Relaxed structures: Y2Sc2InN5

The amount of C in Y2Sc2InN5 was varied, by putting it in place of one N atom (next to 5 Sc and 1 Y) in cells of 20 and 10 atoms. In each cell the atoms and the lattice relaxed.

C substituting for N (next to 5 Sc and 1 Y) in Y2Sc2InN5 (I4/mmm), 10% C, spin-polarized, relaxed in PBE (VASP):
20
Lattice="3.3584 3.3584 0 3.3574 -3.3574 0 -1.6792 -1.6792 -11.8564" pbc="T T T"
N 0 -3.358 -11.854
In 1.679 -1.679 -11.855
N 0 0 -11.837
N 1.679 -1.679 -9.356
Y 0 0 -9.417
Y 3.358 0 -9.428
N 1.679 1.679 -9.318
Sc 1.679 1.679 -7.083
Sc 1.679 -1.679 -7.02
N 0 0 -7.033
N 3.358 0 -7.034
N 1.679 -1.679 -4.85
Sc 0 0 -4.839
Sc 3.358 0 -4.838
C 1.679 1.679 -4.832
Y 1.679 -1.679 -2.464
N 0 0 -2.475
N 3.358 0 -2.482
Y 1.679 1.679 -2.383
In 0 0 -0.024

C substituting for N (next to 5 Sc and 1 Y) in Y2Sc2InN5 (I4/mmm), 20% C, spin-polarized, relaxed in PBE (VASP):
10
Lattice="0 -3.3652 0 -3.3652 0 0 1.6826 -1.6826 -11.9426" pbc="T T T"
N 0 -3.365 -11.913
Y 0 -3.365 -9.506
N -1.683 -1.683 -9.398
Sc -1.683 -1.683 -7.156
N 0 -3.365 -7.111
Sc 0 -3.365 -4.892
C -1.683 -1.683 -4.873
N 0 -3.365 -2.429
Y -1.683 -1.683 -2.41
In 0 -3.365 -0.025
